Relaxed structures: Ca3InO

Films of Ca3InO with (11-20) faces were cut to different thicknesses. Each has the bulk's composition, and bare surfaces. Indices refer to the conventional cell of the ordered crystal (P63/mmc). The in-plane lattice was held at the bulk's, and all atoms relaxed.

Ca3InO (P63/mmc), relaxed in PBEsol:
{"group": "P6_3/mmc", "cell": {"a": 6.83, "c": 5.748}, "sites": [["Ca", "6h", 0.1583, 0.3166, 0.25], ["In", "2d", "1/3", "2/3", 0.75], ["O", "2a", 0, 0, 0]]}

The (11-20) surface of Ca3InO (P63/mmc), 6.8 Å film, relaxed in r2SCAN:
20
Lattice="5.8008 0 0 0 11.9432 0 0 0 19.659" pbc="T T F"
Ca 1.45 4.921 6.452
Ca 4.351 7.022 6.452
O 0 5.972 7.928
O 2.9 5.972 7.928
Ca 4.351 4.091 8.008
Ca 1.45 7.852 8.008
In 1.45 2.2 8.499
In 4.351 9.743 8.499
Ca 1.45 5.108 9.753
Ca 4.351 6.835 9.753
Ca 4.351 0.864 9.906
Ca 1.45 11.079 9.906
In 4.351 3.771 11.16
In 1.45 8.172 11.16
O 0 0 11.731
O 2.9 0 11.731
Ca 1.45 1.88 11.651
Ca 4.351 10.063 11.651
Ca 4.351 1.05 13.207
Ca 1.45 10.893 13.207

The (11-20) surface of Ca3InO (P63/mmc), 6.8 Å film, relaxed in PBEsol:
20
Lattice="5.7478 0 0 0 11.8299 0 0 0 19.659" pbc="T T F"
Ca 1.437 4.874 6.483
Ca 4.311 6.956 6.483
O 0 5.915 7.946
O 2.874 5.915 7.946
Ca 4.311 4.041 8.022
Ca 1.437 7.789 8.022
In 1.437 2.182 8.511
In 4.311 9.648 8.511
Ca 1.437 5.057 9.764
Ca 4.311 6.773 9.764
Ca 4.311 0.858 9.895
Ca 1.437 10.972 9.895
In 4.311 3.733 11.148
In 1.437 8.097 11.148
Ca 1.437 1.874 11.637
Ca 4.311 9.955 11.637
O 0 0 11.713
O 2.874 0 11.713
Ca 4.311 1.041 13.176
Ca 1.437 10.789 13.176

The (11-20) surface of Ca3InO (P63/mmc), 10.2 Å film, relaxed in r2SCAN:
30
Lattice="5.8008 0 0 0 11.9432 0 0 0 23.0746" pbc="T T F"
Ca 1.45 4.927 6.523
Ca 4.351 7.016 6.523
O 0 5.972 8.03
O 2.9 5.972 8.03
Ca 4.351 4.034 8.147
Ca 1.45 7.909 8.147
In 1.45 2.165 8.342
In 4.351 9.778 8.342
Ca 1.45 5.063 9.751
Ca 4.351 6.88 9.751
Ca 4.351 0.907 9.859
Ca 1.45 11.036 9.859
O 0 0 11.537
O 2.9 0 11.537
Ca 1.45 1.828 11.537
In 4.351 3.943 11.537
In 1.45 8 11.537
Ca 4.351 10.116 11.537
Ca 4.351 0.907 13.215
Ca 1.45 11.036 13.215
Ca 1.45 5.063 13.324
Ca 4.351 6.88 13.324
In 1.45 2.165 14.733
In 4.351 9.778 14.733
Ca 4.351 4.034 14.927
Ca 1.45 7.909 14.927
O 0 5.972 15.044
O 2.9 5.972 15.044
Ca 1.45 4.927 16.552
Ca 4.351 7.016 16.552

The (11-20) surface of Ca3InO (P63/mmc), 10.2 Å film, relaxed in PBEsol:
30
Lattice="5.7478 0 0 0 11.8299 0 0 0 23.0746" pbc="T T F"
Ca 1.437 4.878 6.562
Ca 4.311 6.952 6.562
O 0 5.915 8.052
O 2.874 5.915 8.052
Ca 4.311 3.991 8.174
Ca 1.437 7.839 8.174
In 1.437 2.145 8.371
In 4.311 9.685 8.371
Ca 1.437 5.011 9.773
Ca 4.311 6.819 9.773
Ca 4.311 0.9 9.873
Ca 1.437 10.93 9.873
O 0 0 11.537
O 2.874 0 11.537
Ca 1.437 1.825 11.537
In 4.311 3.897 11.537
In 1.437 7.932 11.537
Ca 4.311 10.005 11.537
Ca 4.311 0.9 13.202
Ca 1.437 10.93 13.202
Ca 1.437 5.011 13.301
Ca 4.311 6.819 13.301
In 1.437 2.145 14.704
In 4.311 9.685 14.704
Ca 4.311 3.991 14.901
Ca 1.437 7.839 14.901
O 0 5.915 15.023
O 2.874 5.915 15.023
Ca 1.437 4.878 16.513
Ca 4.311 6.952 16.513

The (11-20) surface of Ca3InO (P63/mmc), 13.7 Å film, relaxed in r2SCAN:
40
Lattice="5.8008 0 0 0 11.9432 0 0 0 26.4903" pbc="T T F"
Ca 1.45 4.92 6.465
Ca 4.351 7.024 6.465
O 0 5.972 7.942
O 2.9 5.972 7.942
Ca 4.351 4.044 8.089
Ca 1.45 7.899 8.089
In 1.45 2.145 8.37
In 4.351 9.798 8.37
Ca 1.45 5.073 9.702
Ca 4.351 6.87 9.702
Ca 4.351 0.909 9.884
Ca 1.45 11.034 9.884
In 4.351 3.971 11.417
In 1.45 7.972 11.417
O 0 0 11.607
O 2.9 0 11.607
Ca 1.45 1.858 11.622
Ca 4.351 10.086 11.622
Ca 4.351 0.959 13.189
Ca 1.45 10.984 13.189
Ca 1.45 5.012 13.301
Ca 4.351 6.931 13.301
Ca 4.351 4.114 14.868
O 0 5.972 14.884
O 2.9 5.972 14.884
Ca 1.45 7.829 14.868
In 1.45 2 15.073
In 4.351 9.943 15.073
Ca 1.45 5.063 16.606
Ca 4.351 6.881 16.606
Ca 4.351 0.899 16.789
Ca 1.45 11.044 16.789
In 4.351 3.826 18.12
In 1.45 8.117 18.12
Ca 1.45 1.927 18.401
Ca 4.351 10.016 18.401
O 0 0 18.548
O 2.9 0 18.548
Ca 4.351 1.052 20.025
Ca 1.45 10.891 20.025

The (11-20) surface of Ca3InO (P63/mmc), 13.7 Å film, relaxed in PBEsol:
40
Lattice="5.7478 0 0 0 11.8299 0 0 0 26.4903" pbc="T T F"
Ca 1.437 4.871 6.525
Ca 4.311 6.959 6.525
O 0 5.915 7.99
O 2.874 5.915 7.99
Ca 4.311 4.001 8.134
Ca 1.437 7.829 8.134
In 1.437 2.122 8.415
In 4.311 9.708 8.415
Ca 1.437 5.017 9.745
Ca 4.311 6.813 9.745
Ca 4.311 0.903 9.914
Ca 1.437 10.927 9.914
In 4.311 3.931 11.436
In 1.437 7.899 11.436
O 0 0 11.616
O 2.874 0 11.616
Ca 1.437 1.851 11.638
Ca 4.311 9.979 11.638
Ca 4.311 0.949 13.193
Ca 1.437 10.881 13.193
Ca 1.437 4.966 13.297
Ca 4.311 6.864 13.297
Ca 4.311 4.064 14.852
O 0 5.915 14.874
O 2.874 5.915 14.874
Ca 1.437 7.766 14.852
In 1.437 1.984 15.054
In 4.311 9.846 15.054
Ca 1.437 5.012 16.577
Ca 4.311 6.818 16.577
Ca 4.311 0.898 16.745
Ca 1.437 10.932 16.745
In 4.311 3.793 18.075
In 1.437 8.037 18.075
Ca 1.437 1.914 18.356
Ca 4.311 9.916 18.356
O 0 0 18.501
O 2.874 0 18.501
Ca 4.311 1.044 19.965
Ca 1.437 10.786 19.965
